Relaxed structures: Na2Mn2PAs

In Na2Mn2PAs, the spins of the Mn atoms were started parallel, alternating in sign from one plane of Mn to the next, or absent. The atoms, the lattice and the sizes of the moments relaxed in each state.

Na2Mn2PAs (P4mm), spins alternating (001) planes, relaxed in PBEsol (VASP):
{"group": "P4mm", "cell": {"a": 3.743, "c": 7.198}, "sites": [["As", "1a", 0, 0, 0.1975], ["Mn", "2c", 0, 0.5, 0.9918], ["Na", "1a", 0, 0, 0.6486], ["Na", "1b", 0.5, 0.5, 0.3595], ["P", "1b", 0.5, 0.5, 0.811]]}

Na2Mn2PAs (P4mm), spins alternating (100) planes, relaxed in PBEsol (VASP):
{"group": "P4mm", "cell": {"a": 3.957, "c": 6.926}, "sites": [["As", "1a", 0, 0, 0.204], ["Mn", "2c", 0, 0.5, 0.9923], ["Na", "1a", 0, 0, 0.6473], ["Na", "1b", 0.5, 0.5, 0.3587], ["P", "1b", 0.5, 0.5, 0.8055]]}

Na2Mn2PAs (started in P4mm), spins alternating (110) planes, relaxed in PBEsol (VASP):
{"group": "Cmm2", "cell": {"a": 5.426, "b": 5.464, "c": 6.988}, "sites": [["As", "2a", 0, 0, 0.7957], ["Mn", "4c", 0.25, 0.25, 0.0089], ["Na", "2a", 0, 0, 0.3545], ["Na", "2b", 0, 0.5, 0.6407], ["P", "2b", 0, 0.5, 0.1912]]}

Na2Mn2PAs (P4mm), no spin, relaxed in PBEsol (VASP):
{"group": "P4mm", "cell": {"a": 3.744, "c": 7.095}, "sites": [["As", "1a", 0, 0, 0.1943], ["Mn", "2c", 0, 0.5, 0.9913], ["Na", "1a", 0, 0, 0.6487], ["Na", "1b", 0.5, 0.5, 0.3577], ["P", "1b", 0.5, 0.5, 0.8166]]}
